Relaxed structures: VNi2Ge

In VNi2Ge, every Ni atom was replaced by Fe, Cu, Pd or Pt. Each began in the structure of VNi2Ge, and the atoms and the lattice relaxed within its symmetry.

VPt2Ge (I4/mmm), held on the lattice of VNi2Ge, spin-polarized, relaxed in PBEsol (VASP):
{"group": "I4/mmm", "cell": {"a": 3.701, "c": 6.87}, "sites": [["Ge", "2b", 0, 0, 0.5], ["Pt", "4d", 0, 0.5, 0.25], ["V", "2a", 0, 0, 0]]}
